Relaxed structures: Mg2Cd3ZnSe6

In Mg2Cd3ZnSe6, one Cd atom in 9 (site 2 of 3) was replaced by Al or Ag. All runs used one cell of 36 atoms, in which the atoms and the lattice relaxed.

Al substituting for Cd (site 2 of 3) in Mg2Cd3ZnSe6 (Cm), 1 in 9, relaxed in r2SCAN:
36
Lattice="-7.7973 -6.3838 -0.0067 7.7973 -6.3838 0.0067 -2.6459 0 9.7181" pbc="T T T"
Al 4.174 -8.512 0.579
Cd -3.619 -6.402 0.607
Cd 4.179 -4.237 0.614
Cd 0.572 -10.615 1.15
Cd 0.572 -6.409 1.15
Cd 0.509 -2.128 1.163
Se 0.301 -8.512 2.702
Se -7.469 -6.368 2.678
Se 0.328 -4.272 2.684
Se -3.15 -2.128 2.993
Se -3.131 -10.623 3.224
Se -3.131 -6.4 3.224
Zn -1.914 -8.512 3.821
Zn 5.898 -6.336 3.78
Zn -1.899 -4.303 3.773
Mg 2.314 -8.512 4.279
Mg -5.487 -6.386 4.328
Mg 2.311 -4.254 4.335
Se -5.732 -8.512 5.727
Se 2.072 -6.402 5.716
Se -5.725 -4.238 5.709
Se -1.436 -8.512 6.245
Se -9.265 -6.392 6.225
Se -1.467 -4.247 6.232
Mg -0.189 -2.128 6.946
Mg -0.18 -10.632 6.961
Mg -0.18 -6.392 6.961
Cd -3.77 -8.512 7.491
Cd 3.999 -6.381 7.512
Cd -3.798 -4.259 7.506
Se -3.946 -10.639 9.033
Se -3.946 -6.384 9.033
Se -4.147 -2.128 9.117
Se -7.665 -8.512 9.505
Se 0.301 -6.538 9.58
Se -7.496 -4.102 9.573

Al substituting for Cd (site 2 of 3) in Mg2Cd3ZnSe6 (Cm), 1 in 9, relaxed in PBEsol:
36
Lattice="-7.7479 -6.349 -0.0147 7.7479 -6.349 0.0147 -2.6191 0 9.6599" pbc="T T T"
Al 4.152 -8.465 0.585
Cd -3.584 -6.369 0.597
Cd 4.164 -4.213 0.612
Cd 0.573 -10.557 1.145
Cd 0.573 -6.373 1.145
Cd 0.508 -2.116 1.158
Se -7.425 -6.333 2.644
Se 0.302 -8.465 2.677
Se 0.322 -4.248 2.659
Se -3.099 -2.116 2.987
Se -3.094 -10.565 3.188
Se -3.094 -6.366 3.188
Zn -1.889 -4.275 3.745
Zn -1.899 -8.465 3.79
Zn 5.859 -6.307 3.76
Mg 2.312 -8.465 4.255
Mg -5.443 -6.352 4.29
Mg 2.304 -4.229 4.305
Se -5.687 -8.465 5.699
Se 2.062 -6.365 5.694
Se -5.686 -4.217 5.679
Se -1.435 -8.465 6.198
Se -9.221 -6.361 6.171
Se -1.473 -4.22 6.186
Mg -0.189 -10.581 6.932
Mg -0.189 -6.35 6.932
Mg -0.19 -2.116 6.921
Cd -3.741 -8.465 7.446
Cd 3.97 -6.343 7.476
Cd -3.778 -4.239 7.461
Se -3.902 -10.579 8.977
Se -3.903 -6.352 8.977
Se -4.088 -2.116 9.049
Se -7.596 -8.465 9.466
Se 0.309 -6.482 9.539
Se -7.439 -4.1 9.524

Ag substituting for Cd (site 2 of 3) in Mg2Cd3ZnSe6 (Cm), 1 in 9, relaxed in r2SCAN:
36
Lattice="-7.8342 -6.2815 -0.0166 7.8342 -6.2815 0.0166 -2.6462 0 9.7963" pbc="T T T"
Cd -3.639 -6.235 0.619
Cd 4.195 -4.234 0.636
Ag 4.165 -8.375 0.68
Cd 0.547 -10.469 1.128
Cd 0.547 -6.281 1.128
Cd 0.516 -2.094 1.114
Se 0.329 -8.375 2.72
Se -7.496 -6.283 2.704
Se 0.338 -4.186 2.721
Se -3.134 -10.482 3.231
Se -3.134 -6.268 3.231
Se -3.123 -2.094 3.242
Zn -1.89 -8.375 3.813
Zn -1.884 -4.154 3.835
Zn 5.951 -6.315 3.851
Mg 2.363 -8.375 4.344
Mg -5.495 -6.278 4.345
Mg 2.34 -4.191 4.362
Se -5.748 -8.375 5.783
Se 2.094 -6.286 5.798
Se -5.741 -4.183 5.781
Se -1.476 -8.375 6.25
Se -9.284 -6.277 6.254
Se -1.45 -4.192 6.271
Mg -0.172 -10.456 7.016
Mg -0.172 -6.294 7.016
Mg -0.174 -2.094 7.031
Cd -3.783 -8.375 7.536
Cd -3.769 -4.151 7.535
Cd 4.065 -6.319 7.552
Se -3.994 -10.481 9.103
Se -3.994 -6.269 9.103
Se -4.037 -2.094 9.135
Se -7.643 -8.375 9.592
Se 0.171 -6.32 9.581
Se -7.664 -4.149 9.564

Ag substituting for Cd (site 2 of 3) in Mg2Cd3ZnSe6 (Cm), 1 in 9, relaxed in PBEsol:
36
Lattice="-7.7938 -6.2541 -0.0114 7.7938 -6.2541 0.0114 -2.6389 0 9.7096" pbc="T T T"
Cd -3.617 -6.212 0.608
Cd 4.177 -4.212 0.619
Ag 4.159 -8.339 0.658
Cd 0.547 -10.427 1.114
Cd 0.547 -6.25 1.114
Cd 0.516 -2.085 1.1
Se 0.315 -8.339 2.68
Se -7.471 -6.257 2.673
Se 0.323 -4.167 2.684
Se -3.107 -10.435 3.196
Se -3.107 -6.242 3.196
Se -3.1 -2.085 3.186
Zn -1.884 -8.339 3.773
Zn 5.911 -6.285 3.799
Zn -1.883 -4.138 3.788
Mg 2.352 -8.339 4.292
Mg -5.464 -6.249 4.303
Mg 2.33 -4.174 4.314
Se -5.723 -8.339 5.742
Se -5.715 -4.162 5.742
Se 2.079 -6.261 5.754
Se -1.483 -8.339 6.196
Se -9.256 -6.248 6.198
Se -1.462 -4.175 6.21
Mg -0.182 -10.412 6.975
Mg -0.182 -6.265 6.975
Mg -0.188 -2.085 6.977
Cd -3.769 -8.339 7.474
Cd 4.04 -6.293 7.487
Cd -3.754 -4.13 7.476
Se -3.977 -10.436 9.02
Se -3.977 -6.241 9.02
Se -4.029 -2.085 9.058
Se -7.606 -8.339 9.534
Se 0.179 -6.3 9.531
Se -7.615 -4.123 9.52
